Relaxed structures: LuScCu2O2Se2

In LuScCu2O2Se2, one Lu atom in 4 was replaced by Ca, Sr or Hf. All runs used one cell of 32 atoms, in which the atoms and the lattice relaxed.

LuScCu2O2Se2 (P4mm), relaxed in r2SCAN:
{"group": "P4mm", "cell": {"a": 3.741, "c": 8.732}, "sites": [["Cu", "2c", 0, 0.5, 0.6213], ["Lu", "1a", 0, 0, 0.9994], ["O", "2c", 0, 0.5, 0.1299], ["Sc", "1b", 0.5, 0.5, 0.2387], ["Se", "1a", 0, 0, 0.4344], ["Se", "1b", 0.5, 0.5, 0.8152]]}

LuScCu2O2Se2 (P4mm), relaxed in r2SCAN+rVV10:
{"group": "P4mm", "cell": {"a": 3.727, "c": 8.669}, "sites": [["Cu", "2c", 0, 0.5, 0.6214], ["Lu", "1a", 0, 0, 0.9983], ["O", "2c", 0, 0.5, 0.1299], ["Sc", "1b", 0.5, 0.5, 0.24], ["Se", "1a", 0, 0, 0.4333], ["Se", "1b", 0.5, 0.5, 0.8157]]}

Ca substituting for Lu in LuScCu2O2Se2 (P4mm), 1 in 4, relaxed in r2SCAN:
{"group": "I4mm", "cell": {"a": 7.536, "c": 17.556}, "sites": [["Ca", "2a", 0, 0, 0.0064], ["Cu", "8d", 0, 0.2474, 0.6903], ["Cu", "8d", 0, 0.2512, 0.187], ["Lu", "2a", 0, 0, 0.4984], ["Lu", "4b", 0, 0.5, 0.498], ["O", "8d", 0, 0.2486, 0.435], ["O", "8d", 0, 0.256, 0.9338], ["Sc", "8c", 0.2462, 0.2462, 0.8841], ["Se", "2a", 0, 0, 0.277], ["Se", "2a", 0, 0, 0.7837], ["Se", "4b", 0, 0.5, 0.2789], ["Se", "8c", 0.2458, 0.2458, 0.595]]}

Ca substituting for Lu in LuScCu2O2Se2 (P4mm), 1 in 4, relaxed in PBEsol:
{"group": "I4mm", "cell": {"a": 7.479, "c": 17.299}, "sites": [["Ca", "2a", 0, 0, 0.0064], ["Cu", "8d", 0, 0.2476, 0.6902], ["Cu", "8d", 0, 0.2511, 0.1869], ["Lu", "2a", 0, 0, 0.4999], ["Lu", "4b", 0, 0.5, 0.499], ["O", "8d", 0, 0.2485, 0.4351], ["O", "8d", 0, 0.2558, 0.9335], ["Sc", "8c", 0.2467, 0.2467, 0.883], ["Se", "2a", 0, 0, 0.2783], ["Se", "2a", 0, 0, 0.7842], ["Se", "4b", 0, 0.5, 0.2799], ["Se", "8c", 0.2461, 0.2461, 0.5947]]}

Ca substituting for Lu in LuScCu2O2Se2 (P4mm), 1 in 4, relaxed in r2SCAN+rVV10:
{"group": "I4mm", "cell": {"a": 7.506, "c": 17.417}, "sites": [["Ca", "2a", 0, 0, 0.0063], ["Cu", "8d", 0, 0.2477, 0.6901], ["Cu", "8d", 0, 0.2509, 0.1871], ["Lu", "2a", 0, 0, 0.4993], ["Lu", "4b", 0, 0.5, 0.4985], ["O", "8d", 0, 0.2485, 0.4352], ["O", "8d", 0, 0.256, 0.9336], ["Sc", "8c", 0.2466, 0.2466, 0.8833], ["Se", "2a", 0, 0, 0.2783], ["Se", "2a", 0, 0, 0.7838], ["Se", "4b", 0, 0.5, 0.2797], ["Se", "8c", 0.2463, 0.2463, 0.5947]]}

Sr substituting for Lu in LuScCu2O2Se2 (P4mm), 1 in 4, relaxed in r2SCAN:
{"group": "I4mm", "cell": {"a": 7.573, "c": 17.632}, "sites": [["Cu", "8d", 0, 0.2463, 0.6925], ["Cu", "8d", 0, 0.2526, 0.1862], ["Lu", "2a", 0, 0, 0.497], ["Lu", "4b", 0, 0.5, 0.496], ["O", "8d", 0, 0.2478, 0.4344], ["O", "8d", 0, 0.2595, 0.9318], ["Sc", "8c", 0.2463, 0.2463, 0.8837], ["Se", "2a", 0, 0, 0.2748], ["Se", "2a", 0, 0, 0.7849], ["Se", "4b", 0, 0.5, 0.2781], ["Se", "8c", 0.2418, 0.2418, 0.5964], ["Sr", "2a", 0, 0, 0.0154]]}

Sr substituting for Lu in LuScCu2O2Se2 (P4mm), 1 in 4, relaxed in PBEsol:
{"group": "I4mm", "cell": {"a": 7.515, "c": 17.373}, "sites": [["Cu", "8d", 0, 0.2463, 0.6931], ["Cu", "8d", 0, 0.2533, 0.1856], ["Lu", "2a", 0, 0, 0.4977], ["Lu", "4b", 0, 0.5, 0.4971], ["O", "8d", 0, 0.248, 0.4339], ["O", "8d", 0, 0.2589, 0.9318], ["Sc", "8c", 0.2464, 0.2464, 0.8826], ["Se", "2a", 0, 0, 0.2749], ["Se", "2a", 0, 0, 0.7863], ["Se", "4b", 0, 0.5, 0.2793], ["Se", "8c", 0.2409, 0.2409, 0.5961], ["Sr", "2a", 0, 0, 0.0159]]}

Sr substituting for Lu in LuScCu2O2Se2 (P4mm), 1 in 4, relaxed in r2SCAN+rVV10:
{"group": "I4mm", "cell": {"a": 7.544, "c": 17.487}, "sites": [["Cu", "8d", 0, 0.2465, 0.6927], ["Cu", "8d", 0, 0.2526, 0.1861], ["Lu", "2a", 0, 0, 0.4977], ["Lu", "4b", 0, 0.5, 0.4966], ["O", "8d", 0, 0.2478, 0.4344], ["O", "8d", 0, 0.2594, 0.9317], ["Sc", "8c", 0.2467, 0.2467, 0.8829], ["Se", "2a", 0, 0, 0.2757], ["Se", "2a", 0, 0, 0.7853], ["Se", "4b", 0, 0.5, 0.2789], ["Se", "8c", 0.2416, 0.2416, 0.596], ["Sr", "2a", 0, 0, 0.0153]]}

Hf substituting for Lu in LuScCu2O2Se2 (P4mm), 1 in 4, relaxed in r2SCAN:
{"group": "I4mm", "cell": {"a": 7.457, "c": 17.456}, "sites": [["Cu", "8d", 0, 0.251, 0.1925], ["Cu", "8d", 0, 0.2512, 0.6886], ["Hf", "2a", 0, 0, 0.9914], ["Lu", "2a", 0, 0, 0.5006], ["Lu", "4b", 0, 0.5, 0.0019], ["O", "8d", 0, 0.2435, 0.9361], ["O", "8d", 0, 0.2521, 0.4352], ["Sc", "8c", 0.2468, 0.2468, 0.3786], ["Se", "2a", 0, 0, 0.2851], ["Se", "2a", 0, 0, 0.7811], ["Se", "4b", 0, 0.5, 0.2846], ["Se", "8c", 0.2447, 0.2447, 0.0911]]}

Hf substituting for Lu in LuScCu2O2Se2 (P4mm), 1 in 4, relaxed in PBEsol:
{"group": "I4mm", "cell": {"a": 7.406, "c": 17.196}, "sites": [["Cu", "8d", 0, 0.2506, 0.1931], ["Cu", "8d", 0, 0.2518, 0.688], ["Hf", "2a", 0, 0, 0.9926], ["Lu", "2a", 0, 0, 0.5018], ["Lu", "4b", 0, 0.5, 0.003], ["O", "8d", 0, 0.2439, 0.9356], ["O", "8d", 0, 0.252, 0.4351], ["Sc", "8c", 0.2469, 0.2469, 0.3777], ["Se", "2a", 0, 0, 0.2862], ["Se", "2a", 0, 0, 0.7809], ["Se", "4b", 0, 0.5, 0.2854], ["Se", "8c", 0.2436, 0.2436, 0.0909]]}

Hf substituting for Lu in LuScCu2O2Se2 (P4mm), 1 in 4, relaxed in r2SCAN+rVV10:
{"group": "I4mm", "cell": {"a": 7.429, "c": 17.339}, "sites": [["Cu", "8d", 0, 0.251, 0.1926], ["Cu", "8d", 0, 0.2511, 0.6885], ["Hf", "2a", 0, 0, 0.992], ["Lu", "2a", 0, 0, 0.5011], ["Lu", "4b", 0, 0.5, 0.0024], ["O", "8d", 0, 0.2437, 0.9361], ["O", "8d", 0, 0.2521, 0.4352], ["Sc", "8c", 0.247, 0.247, 0.378], ["Se", "2a", 0, 0, 0.2855], ["Se", "2a", 0, 0, 0.7816], ["Se", "4b", 0, 0.5, 0.2851], ["Se", "8c", 0.2446, 0.2446, 0.0909]]}

Hf substituting for Lu in LuScCu2O2Se2 (P4mm), 1 in 4, relaxed in HSE06:
{"group": "I4mm", "cell": {"a": 7.486, "c": 17.497}, "sites": [["Cu", "8d", 0, 0.25, 0.1926], ["Cu", "8d", 0, 0.25, 0.6884], ["Hf", "2a", 0, 0, 0.9903], ["Lu", "2a", 0, 0, 0.5009], ["Lu", "4b", 0, 0.5, 0.0019], ["O", "8d", 0, 0.2437, 0.9359], ["O", "8d", 0, 0.252, 0.435], ["Sc", "8c", 0.2464, 0.2464, 0.3799], ["Se", "2a", 0, 0, 0.2859], ["Se", "2a", 0, 0, 0.7815], ["Se", "4b", 0, 0.5, 0.2845], ["Se", "8c", 0.2443, 0.2443, 0.0905]]}
